Computed properties of Pu4S3OF4 (I-42m)

Pu4S3OF4 was derived from PuOF (P4/nmm) by replacing 75% of the O by S in an ordered pattern.

PBEsol: plane-wave DFT (our DFT code), gave the structure
SevenNet-l3i5: machine-learned potential, relaxed for itself

Computing times, on virtual CPUs of a shared AMD EPYC server
Method | k-points | One run
PBEsol (our DFT code) | 6×6×6 | 2.9 min on 2 CPUs
r2SCAN (VASP) | 6×6×6 | not given
HSE06 (our DFT code) | 6×6×6 | 48 min on 16 CPUs
SevenNet-l3i5 | n/a | under 1 s on 1 CPU
One run is the wall time to compute the 12-atom cell from scratch, at fixed geometry with those k-points, plus any analysis of its bands, orbitals and charges, which differs between methods.

A machine-learned potential finds that this structure, once disturbed, distorts and gains at least 130 meV per atom. The formation energy's elemental references include the S8 molecule. In compounds of U, Np and Pu the orbital moment opposes the spin and is usually the larger, so a spin moment doesn't compare with a measured moment. A false metallic state tends to favour parallel spins. Real UO2, for one, is an antiferromagnet, and NpO2 and PuO2 have no ordered moment. Spin-orbit coupling is left out of the properties listed below, though it is strong in a 5f shell. Energies that count from Pu use its fcc form with parallel spins, and not the stable α phase. PBEsol: Without a Hubbard U, the 5f levels lie too near the Fermi level, and PBEsol's volumes for magnetic 5f compounds are typically 4 to 5% below the measured ones. Bulk Pu4S3OF4 was computed with parallel spins. At its relaxed geometry under PBEsol, the lower of two antiparallel starts ends within 15 meV per magnetic atom, so the true order is left open.

The crystal is tetragonal (I-42m). Its primitive cell in JSON:
{"lattice_angstrom": [[-4.3022, 4.3022, 0.0], [-4.3022, -4.3022, 0.0], [4.3022, 0.0, 5.9274]], "species": ["S", "S", "S", "O", "F", "F", "F", "F", "Pu", "Pu", "Pu", "Pu"], "fractional": [[0.0, 0.0, 0.0], [0.5, 0.5, 0.0], [0.0, 0.5, 0.0], [0.5, 0.0, 0.0], [0.25, 0.25, 0.5], [0.75, 0.75, 0.5], [0.2585, 0.7585, 0.517], [0.7415, 0.2415, 0.483], [0.844, 0.8973, 0.2413], [0.3973, 0.344, 0.2413], [0.6027, 0.1027, 0.7587], [0.156, 0.656, 0.7587]]}

Formation energy (eV/atom): PBEsol gives −2.641, SevenNet-l3i5 gives −2.651
Spin moment per atom (μB): PBEsol gives 1.67
Volume per atom (Å³): PBEsol gives 18.28, SevenNet-l3i5 gives 18.99

PBEsol+U in our DFT code has no result, as it didn't converge within the allowed steps.

At 0 K, PBEsol finds it unstable, with imaginary vibration at the zone centre (down to 71i cm⁻¹).